Relaxed structures: ZrTi3N4

The amount of O in ZrTi3N4 was varied, by putting it in place of one N atom (next to 5 Ti and 1 Zr) in cells of 32, 16 and 8 atoms. In each cell the atoms and the lattice relaxed.

ZrTi3N4 (Cmmm), relaxed in r2SCAN (VASP):
{"group": "Cmmm", "cell": {"a": 6.134, "b": 8.668, "c": 3.072}, "sites": [["N", "4h", 0.2383, 0.5, 0.5], ["N", "4i", 0, 0.2559, 0], ["Ti", "2b", 0, 0.5, 0], ["Ti", "4f", 0.25, 0.25, 0.5], ["Zr", "2a", 0, 0, 0]]}

ZrTi3N4 (Cmmm), relaxed in optB86b-vdW (VASP):
{"group": "Cmmm", "cell": {"a": 6.121, "b": 8.65, "c": 3.066}, "sites": [["N", "4h", 0.2382, 0.5, 0.5], ["N", "4i", 0, 0.2559, 0], ["Ti", "2b", 0, 0.5, 0], ["Ti", "4f", 0.25, 0.25, 0.5], ["Zr", "2a", 0, 0, 0]]}

O substituting for N (next to 5 Ti and 1 Zr) in ZrTi3N4 (Cmmm), 6.25% O, relaxed in r2SCAN (VASP):
{"group": "Fmm2", "cell": {"a": 6.152, "b": 12.279, "c": 17.34}, "sites": [["N", "4a", 0, 0, 0.1273], ["N", "4a", 0, 0, 0.3721], ["N", "4a", 0, 0, 0.8721], ["N", "8c", 0, 0.2464, 0.6219], ["N", "8c", 0, 0.2499, 0.378], ["N", "16e", 0.2489, 0.1186, 0.7495], ["N", "16e", 0.2493, 0.1304, 0.5004], ["O", "4a", 0, 0, 0.6273], ["Ti", "4a", 0, 0, 0.2506], ["Ti", "4a", 0, 0, 0.7555], ["Ti", "8c", 0, 0.2494, 0.9999], ["Ti", "16e", 0.2392, 0.1318, 0.1247], ["Ti", "16e", 0.2498, 0.1248, 0.375], ["Zr", "4a", 0, 0, 0.4977], ["Zr", "4a", 0, 0, 0.999], ["Zr", "8c", 0, 0.25, 0.2502]]}

O substituting for N (next to 5 Ti and 1 Zr) in ZrTi3N4 (Cmmm), 6.25% O, relaxed in PBEsol (Quantum ESPRESSO):
{"group": "Fmm2", "cell": {"a": 6.1, "b": 12.179, "c": 17.193}, "sites": [["N", "4a", 0, 0, 0.128], ["N", "4a", 0, 0, 0.6279], ["N", "4a", 0, 0, 0.8724], ["N", "8c", 0, 0.2467, 0.3782], ["N", "8c", 0, 0.2499, 0.6218], ["N", "16e", 0.249, 0.1184, 0.2505], ["N", "16e", 0.2494, 0.1308, 0.4998], ["O", "4a", 0, 0, 0.3722], ["Ti", "4a", 0, 0, 0.2448], ["Ti", "4a", 0, 0, 0.7497], ["Ti", "8c", 0, 0.2495, 0.0001], ["Ti", "16e", 0.2395, 0.1315, 0.8754], ["Ti", "16e", 0.2497, 0.1249, 0.6249], ["Zr", "4a", 0, 0, 0.0008], ["Zr", "4a", 0, 0, 0.5019], ["Zr", "8c", 0, 0.2499, 0.2498]]}

O substituting for N (next to 5 Ti and 1 Zr) in ZrTi3N4 (Cmmm), 12.5% O, relaxed in r2SCAN (VASP):
16
Lattice="3.0776 4.3354 3.0807 -3.0776 -4.3354 3.0807 3.0776 -4.3354 3.0807" pbc="T T T"
Ti -1.45 -2.173 1.629
Ti 1.45 -2.173 1.629
Ti 0 -4.239 3.081
N 0 -2.204 3.081
N 3.078 -2.126 3.081
Zr 0 -0.023 3.081
Ti 3.078 -0.01 3.081
N 3.078 2.109 3.081
Zr 3.078 4.324 3.081
Ti -1.45 -2.173 4.532
Ti 1.45 -2.173 4.532
N -1.466 -4.341 4.617
N 1.466 -4.341 4.617
N 1.612 -0.005 4.625
N 4.543 -0.005 4.625
O 3.078 -2.125 6.161

O substituting for N (next to 5 Ti and 1 Zr) in ZrTi3N4 (Cmmm), 12.5% O, relaxed in PBEsol (Quantum ESPRESSO):
16
Lattice="3.0522 4.2977 3.0549 -3.0522 -4.2977 3.0549 3.0522 -4.2977 3.0549" pbc="T T T"
Ti -1.445 -2.154 1.611
Ti 1.445 -2.154 1.611
Ti 0 -4.211 3.055
N 0 -2.186 3.055
N 3.052 -2.104 3.055
Zr 0 -0.017 3.055
Ti 3.052 -0.009 3.055
N 3.052 2.089 3.055
Zr 3.052 4.288 3.055
Ti -1.445 -2.154 4.499
Ti 1.445 -2.154 4.499
N -1.45 -4.304 4.579
N 1.45 -4.304 4.579
N 1.603 -0.006 4.586
N 4.502 -0.006 4.586
O 3.052 -2.098 6.11

O substituting for N (next to 5 Ti and 1 Zr) in ZrTi3N4 (Cmmm), 25% O, relaxed in r2SCAN (VASP):
8
Lattice="0 0 -3.0909 -3.0802 -4.3393 0 -3.0802 4.3393 0" pbc="T T T"
N -4.545 -0.012 -1.545
N -1.615 -0.012 -1.545
Ti -4.471 2.159 -1.545
Ti -1.69 2.159 -1.545
O -3.08 -2.135 0
Ti -3.08 0.092 0
N -3.08 2.127 0
Zr -3.08 4.3 0

O substituting for N (next to 5 Ti and 1 Zr) in ZrTi3N4 (Cmmm), 25% O, relaxed in PBEsol (Quantum ESPRESSO):
8
Lattice="0 0 -3.0623 -3.0568 -4.3015 0 -3.0568 4.3015 0" pbc="T T T"
N -4.506 -0.015 -1.531
N -1.607 -0.015 -1.531
Ti -4.443 2.138 -1.531
Ti -1.671 2.138 -1.531
O -3.057 -2.108 0
Ti -3.057 0.087 0
N -3.057 2.109 0
Zr -3.057 4.27 0

O substituting for N (next to 5 Ti and 1 Zr) in ZrTi3N4 (Cmmm), 25% O, relaxed in optB86b-vdW (VASP):
8
Lattice="0 0 -3.0838 -3.0744 -4.331 0 -3.0744 4.331 0" pbc="T T T"
N -4.536 -0.015 -1.542
N -1.613 -0.015 -1.542
Ti -4.469 2.153 -1.542
Ti -1.68 2.153 -1.542
O -3.074 -2.126 0
Ti -3.074 0.09 0
N -3.074 2.126 0
Zr -3.074 4.298 0

O substituting for N (next to 5 Ti and 1 Zr) in ZrTi3N4 (Cmmm), 25% O, relaxed in LDA (CP2K):
8
Lattice="0 0 -3.0367 -3.0313 -4.2647 0 -3.0313 4.2647 0" pbc="T T T"
N -4.466 -0.015 -1.518
N -1.597 -0.015 -1.518
Ti -4.412 2.122 -1.518
Ti -1.65 2.122 -1.518
O -3.031 -2.087 0
Ti -3.031 0.079 0
N -3.031 2.088 0
Zr -3.031 4.235 0
